Relaxed structures: Fe4Co3

Films of Fe4Co3 with (0001) faces were cut to different thicknesses. Each has the bulk's composition, and bare surfaces. Indices refer to the conventional cell of the ordered crystal (R-3m). On the cubic axes of the simpler crystal in which Fe and Co aren't told apart, (0001) is of the type {111}. The in-plane lattice was held at the bulk's, and all atoms relaxed.

Fe4Co3 (R-3m), spin-polarized, relaxed in r2SCAN+rVV10:
{"group": "R-3m", "cell": {"a": 3.998, "c": 17.162}, "sites": [["Co", "3a", 0, 0, 0], ["Co", "6c", 0, 0, 0.4282], ["Fe", "6c", 0, 0, 0.1411], ["Fe", "6c", 0, 0, 0.2861]]}

The (0001) surface of Fe4Co3 (R-3m), 5.7 Å film, spin-polarized, relaxed in r2SCAN:
7
Lattice="4.0115 0 0 -2.0057 3.474 0 0 0 17.8468" pbc="T T F"
Fe 0 2.316 6.59
Co 2.006 1.158 7.395
Fe 0 0 7.997
Co 0 2.316 8.923
Fe 2.006 1.158 9.85
Co 0 0 10.451
Fe 0 2.316 11.257

The (0001) surface of Fe4Co3 (R-3m), 5.7 Å film, spin-polarized, relaxed in PBEsol:
7
Lattice="3.9619 0 0 -1.981 3.4311 0 0 0 17.8468" pbc="T T F"
Fe 0 2.287 6.614
Co 1.981 1.144 7.433
Fe 0 0 8.002
Co 0 2.287 8.923
Fe 1.981 1.144 9.845
Co 0 0 10.413
Fe 0 2.287 11.233

The (0001) surface of Fe4Co3 (R-3m), 5.7 Å film, spin-polarized, relaxed in r2SCAN+rVV10:
7
Lattice="3.998 0 0 -1.999 3.4624 0 0 0 17.8468" pbc="T T F"
Fe 0 2.308 6.59
Co 1.999 1.154 7.398
Fe 0 0 7.999
Co 0 2.308 8.923
Fe 1.999 1.154 9.847
Co 0 0 10.449
Fe 0 2.308 11.257

The (0001) surface of Fe4Co3 (R-3m), 11.3 Å film, spin-polarized, relaxed in r2SCAN+rVV10:
14
Lattice="3.998 0 0 -1.999 3.4624 0 0 0 23.5093" pbc="T T F"
Fe 0 2.308 6.539
Co 1.999 1.154 7.338
Fe 0 0 7.969
Co 0 2.308 8.879
Fe 1.999 1.154 9.712
Co 0 0 10.516
Fe 0 2.308 11.302
Fe 1.999 1.154 12.207
Co 0 0 12.993
Fe 0 2.308 13.797
Co 1.999 1.154 14.63
Fe 0 0 15.54
Co 0 2.308 16.171
Fe 1.999 1.154 16.97

The (0001) surface of Fe4Co3 (R-3m), 17.0 Å film, spin-polarized, relaxed in r2SCAN:
21
Lattice="4.0115 0 0 -2.0057 3.474 0 0 0 29.1718" pbc="T T F"
Fe 0 2.316 6.506
Co 2.006 1.158 7.293
Fe 0 0 7.926
Co 0 2.316 8.84
Fe 2.006 1.158 9.672
Co 0 0 10.478
Fe 0 2.316 11.27
Fe 2.006 1.158 12.167
Co 0 0 12.954
Fe 0 2.316 13.774
Co 2.006 1.158 14.586
Fe 0 0 15.398
Co 0 2.316 16.218
Fe 2.006 1.158 17.005
Fe 0 0 17.902
Co 0 2.316 18.693
Fe 2.006 1.158 19.5
Co 0 0 20.332
Fe 0 2.316 21.245
Co 2.006 1.158 21.879
Fe 0 0 22.666

The (0001) surface of Fe4Co3 (R-3m), 17.0 Å film, spin-polarized, relaxed in PBEsol:
21
Lattice="3.9619 0 0 -1.981 3.4311 0 0 0 29.1718" pbc="T T F"
Fe 0 2.287 6.632
Co 1.981 1.144 7.401
Fe 0 0 7.976
Co 0 2.287 8.938
Fe 1.981 1.144 9.733
Co 0 0 10.511
Fe 0 2.287 11.346
Fe 1.981 1.144 12.172
Co 0 0 12.984
Fe 0 2.287 13.775
Co 1.981 1.144 14.586
Fe 0 0 15.396
Co 0 2.287 16.187
Fe 1.981 1.144 17
Fe 0 0 17.826
Co 0 2.287 18.661
Fe 1.981 1.144 19.439
Co 0 0 20.234
Fe 0 2.287 21.196
Co 1.981 1.144 21.771
Fe 0 0 22.54

The (0001) surface of Fe4Co3 (R-3m), 17.0 Å film, spin-polarized, relaxed in r2SCAN+rVV10:
21
Lattice="3.998 0 0 -1.999 3.4624 0 0 0 29.1718" pbc="T T F"
Fe 0 2.308 6.522
Co 1.999 1.154 7.314
Fe 0 0 7.947
Co 0 2.308 8.858
Fe 1.999 1.154 9.687
Co 0 0 10.492
Fe 0 2.308 11.281
Fe 1.999 1.154 12.175
Co 0 0 12.959
Fe 0 2.308 13.776
Co 1.999 1.154 14.586
Fe 0 0 15.395
Co 0 2.308 16.213
Fe 1.999 1.154 16.997
Fe 0 0 17.891
Co 0 2.308 18.68
Fe 1.999 1.154 19.484
Co 0 0 20.313
Fe 0 2.308 21.225
Co 1.999 1.154 21.858
Fe 0 0 22.65
